Crystal record: SrMn12Fe (Fm-3c)

The starting structure is that of LaCoCu12 (Fm-3c), with Cu replaced by Mn, Co replaced by Fe, and La replaced by Sr.

VASP relaxed the atoms and the lattice in PBE, with PBE PAW potentials (Mn_pv, Fe_pv, Sr_sv), a 520 eV cutoff, Gaussian smearing of 0.1 eV and 4×4×4 k-points along the computed cell's own vectors. The spins are collinear and spin–orbit coupling is left out, so no moment has an orbital part. An atom's moment is the part within a sphere round it, so the atoms' moments needn't add up to the cell's.

Computing times, on virtual CPUs of a shared Intel Xeon server
Method | k-points | Work | Runs | Total CPU time
PBE (VASP) | 4×4×4 | 1 cell of 28 atoms, relaxed | 3 | 3.1 h
A total includes any relaxation, mostly from another method's geometry, and further runs for band edges, spin states, other properties or references, whose cells and meshes can differ.

The PBE formation energy is against the pure elements, each relaxed by the same method, and has no fitted corrections. In a test on known compounds, such values lay typically 0.05 eV per atom from measured enthalpies, and over 0.18 in one case of ten.

The crystal is cubic (Fm-3c). Its 28-atom cell in fractional coordinates:
a, b, c = 7.912, 7.912, 7.912 Å; α, β, γ = 60°, 60°, 60°
Mn 0.2004 0.4471 0.7996
Mn 0.4471 0.2004 0.5529
Mn 0.5529 0.7996 0.4471
Mn 0.2996 0.0529 0.9471
Mn 0.0529 0.2996 0.7004
Mn 0.7004 0.0529 0.2996
Mn 0.2996 0.9471 0.7004
Mn 0.0529 0.9471 0.2996
Mn 0.7004 0.2996 0.9471
Mn 0.4471 0.5529 0.7996
Mn 0.7996 0.4471 0.5529
Mn 0.5529 0.2004 0.7996
Mn 0.5529 0.4471 0.2004
Mn 0.7996 0.2004 0.4471
Mn 0.2004 0.5529 0.4471
Mn 0.2004 0.7996 0.5529
Mn 0.4471 0.7996 0.2004
Mn 0.9471 0.2996 0.0529
Mn 0.9471 0.7004 0.2996
Mn 0.2996 0.7004 0.0529
Mn 0.9471 0.0529 0.7004
Mn 0.7004 0.9471 0.0529
Mn 0.0529 0.7004 0.9471
Mn 0.7996 0.5529 0.2004
Fe 0.5 0.5 0.5
Fe 0 0 0
Sr 0.25 0.25 0.25
Sr 0.75 0.75 0.75

Spin moments in μB, in the same order of atoms:
PBE: 0.00 0.00 0.00 0.00 0.00 0.00 0.00 0.00 0.00 0.00 0.00 0.00 0.00 0.00 0.00 0.00 0.00 0.00 0.00 0.00 0.00 0.00 0.00 0.00 0.00 0.00 0.00 0.00

Net spin moment of the 28-atom cell: PBE gives 0.01 μB
Formation energy: PBE gives 0.227 eV/atom
Volume: PBE gives 12.51 Å³ per atom

In PBE the state given has no atom with a moment of 0.1 μB or more, and no gap or one of under 0.1 eV. Its spins started with sizes of 4 μB on Mn and 3 μB on Fe. The crystal was relaxed from a start with parallel spins. No antiparallel start was tried, and one might keep its moments. The relaxation kept the symmetry of the atoms and their starting spins. Any distortions of under 0.02 Å were then averaged out.

As the formation energy is positive, the crystal is unstable against its elements in this method.